Hf2NiSi2 (Immm)

This crystal was built from Zr2PdSi2 (Immm) by replacing Zr by Hf, then replacing Pd by Ni.

Method
r2SCAN: meta-GGA DFT, gave the structure
HSE06: hybrid DFT, relaxed for itself
PBEsol: plane-wave DFT, relaxed for itself
SevenNet-0: machine-learned potential, relaxed for itself

Computing times, on virtual CPUs of a shared AMD EPYC server
Method | k-points | One run
r2SCAN | 11×11×11 | 82 s on 1 CPU
PBEsol | 11×11×11 | 54 s on 1 CPU
r2SCAN+rVV10 | 11×11×11 | 62 s on 1 CPU
HSE06 | 9×9×9 | 43 s on 8 CPUs
SevenNet-0 | n/a | under 1 s on 1 CPU
PBEsol+DMFT (w2dynamics) | 10×10×10 | not given
One run is the wall time to compute the 5-atom cell from scratch, at fixed geometry with those k-points, plus any analysis of its bands, orbitals and charges, which differs between methods. DMFT's k-points and times are for primitive cells, which can have fewer atoms, and one run covers its bands and all the iterations of its loop.

The properties listed below are for a state with no moment on Ni. HSE06 tends to make a metal's bands too wide and its moments too large, so a GGA is often nearer to measurement. The density of states is a broadened average over interpolated bands, and can be 20% or more from the value at the Fermi level itself.

Structure
The crystal is orthorhombic (Immm). Its primitive cell in POSCAR format:
Hf2NiSi2
1.0
-1.8253 2.5935 4.0697
1.8253 -2.5935 4.0697
1.8253 2.5935 -4.0697
Si Hf Ni
2 2 1
Direct
0.2667 0 0.2667
0.7333 0 0.7333
0.2945 0.2945 0
0.7055 0.7055 0
0 0.5 0.5

Properties
Formation energy (eV/atom): r2SCAN gives −0.874, HSE06 gives −0.893, PBEsol gives −0.913, SevenNet-0 gives −0.853
Volume per atom (Å³): r2SCAN gives 15.41, HSE06 gives 15.49, PBEsol gives 15.22, SevenNet-0 gives 15.66
Bulk modulus (GPa): HSE06 gives 173, PBEsol gives 175, SevenNet-0 gives 165
Density of states at E_F (states/eV per atom): r2SCAN gives 0.57, HSE06 gives 0.42, PBEsol gives 0.61
Shear modulus (GPa): HSE06 gives 115, PBEsol gives 111, SevenNet-0 gives 58
Debye temperature from elasticity (K): HSE06 gives 446, PBEsol gives 438, SevenNet-0 gives 322

It has no band gap in r2SCAN, and the states at the Fermi level are mainly Hf d and Ni d. It has none in HSE06 either. Dynamical mean-field theory (PBEsol+DMFT in w2dynamics; U = 8.5 eV and J = 0.93 eV on Ni d) describes the paramagnet at 600 K. Such results depend on U and J. The paramagnet is a Fermi liquid. It has a mass enhancement of 1.1 and no large unscreened d moment.

Stability
At 0 K, r2SCAN finds no imaginary vibration at the zone centre.